Computed properties of FeCo2Ni (P-6m2)

The starting structure is that of Co (P6_3/mmc), with 1/4 of the Co replaced by Fe and 1/4 of the Co replaced by Ni in one ordered arrangement.

Method
PBEsol: plane-wave DFT (Quantum ESPRESSO), gave the structure
PET-OMat-S: machine-learned potential, relaxed for itself
r2SCAN: meta-GGA DFT (VASP), at the PBEsol geometry
PBE: plane-wave DFT (VASP), relaxed for itself

Computing times, on virtual CPUs of a shared server
Method | k-points | One run
PBEsol (Quantum ESPRESSO) | 17×17×5 | 1.8 min on 8 CPUs
PBE (VASP) | 17×17×5 | not given
r2SCAN (VASP) | 17×17×5 | not given
PET-OMat-S | n/a | under 1 s on 1 CPU
One run is the wall time to compute the 4-atom cell from scratch, at fixed geometry with those k-points, plus any analysis of its bands, orbitals and charges, which differs between methods.

The density of states is a broadened average over interpolated bands, and can be 20% or more from the value at the Fermi level itself. The Fermi velocity is from interpolated bands, which at times puts it 10 to 20% too low. Bulk FeCo2Ni was computed with parallel spins. At its relaxed geometry under PBEsol, the lower of two antiparallel starts ends about 40 meV per magnetic atom higher, and no other order was tried.

Properties
Property | Method and value
Formation energy (eV/atom) | PBEsol gives 0.041, PET-OMat-S gives 0.031, PBE gives 0.038
Spin moment per atom (μB) | PBEsol gives 1.59, r2SCAN gives 1.72, PBE gives 1.62
Volume per atom (Å³) | PBEsol gives 10.58, PET-OMat-S gives 10.78, PBE gives 11.10
Bulk modulus (GPa) | PET-OMat-S gives 150
Density of states at E_F (states/eV per atom) | PBEsol gives 1.08, r2SCAN gives 0.78, PBE gives 1.09
Mean Fermi velocity (10⁵ m/s) | PBEsol gives 2.6, r2SCAN gives 3.4, PBE gives 2.5

It has no band gap in PBEsol, and the states at the Fermi level are mainly Co d and Fe d. In VASP, PBEsol gives a density of states at E_F of 1.17 states/eV per atom.

Stability
At 0 K, PET-OMat-S finds no imaginary vibration in a supercell of 64 atoms. In PBEsol it is unstable against its elements.

Structure
The crystal is hexagonal (P-6m2). Its primitive cell in extended XYZ format, in Å:
4
Lattice="2.4561 0 0 -1.2281 2.1271 0 0 0 8.1022" pbc="T T T"
Fe 0 0 4.051
Co 0 1.418 1.993
Co 0 1.418 6.11
Ni 0 0 0